Trigonal Rb3LuBr6 from first principles

Rb3LuBr6 was modelled from Rb3LaCl6 (R-3) by replacing La by Lu, then replacing Cl by Br.

How was it computed?
Our DFT code relaxed the cell in r2SCAN, with our DFT code's soft PAW datasets, plane waves to 500 eV, Gaussian smearing of 0.02 eV. A copy was also relaxed with the hybrid HSE06 (VASP), PBEsol (our DFT code) and the machine-learned potential PET-OMat-S+D3(BJ).

Computing times, on virtual CPUs of a shared AMD EPYC server
Method | k-points | One run
r2SCAN (our DFT code) | 4×4×4 | 52 s on 1 CPU
PBEsol (our DFT code) | 4×4×4 | 22 s on 1 CPU
MS1 (VASP) | 4×4×4 | not given
HISS (our DFT code) | 2×2×2 | 54 s on 1 CPU
HSE06 (VASP) | 2×2×2 | not given
PET-OMat-S+D3(BJ) | n/a | under 1 s on 1 CPU
One run is the wall time to compute the 10-atom cell from scratch, at fixed geometry with those k-points, plus any analysis of its bands, orbitals and charges, which differs between methods. Semilocal runs correct the energies, forces and stresses of HISS (our DFT code) and HSE06 (VASP) for a coarse k-mesh, and a single run's time leaves them out.

The formation energy's elemental references include the Br2 molecule. The HSE06 k-mesh is coarse, which can put its gap about 0.05 eV off.

Where are the atoms?
data_Rb3LuBr6
_symmetry_space_group_name_H-M 'R-3'
_symmetry_Int_Tables_number 148
_cell_length_a 8.497
_cell_length_b 8.497
_cell_length_c 19.319
_cell_angle_alpha 90
_cell_angle_beta 90
_cell_angle_gamma 120
loop_
_atom_site_label
_atom_site_fract_x
_atom_site_fract_y
_atom_site_fract_z
Br1 0.0509 0.427 0.2491
Rb1 0 0 0
Rb2 0 0 0.2714
Lu1 0 0 0.5

Rb has 6 Br at 3.37 to 3.61 Å; Lu has 6 Br at 2.75 Å.

What does the calculation predict?
Property | r2SCAN | HSE06 | PBEsol | PET-OMat-S+D3(BJ)
Band gap (eV) | 5.05 | 5.54 | 4.38 | n/a
Formation energy (eV/atom) | −2.172 | −2.040 | −1.939 | −2.089
Volume per atom (Å³) | 40.27 | 41.74 | 39.19 | 39.12
Mean static permittivity | 5.8 | n/a | 6.1 | n/a
Bulk modulus (GPa) | n/a | n/a | 12 | 13
Harmonic-mean electron mass (m_e) | 0.411 | n/a | 0.371 | n/a

In r2SCAN the gap is direct; the valence edge is mainly Br p. r2SCAN+D4 in our DFT code has no result, as its dispersion term jumps near this geometry.

What is known of its stability?
At 0 K, r2SCAN finds no imaginary vibration at the zone centre, though PET-OMat-S+D3(BJ) finds a vibration that is very soft or unstable.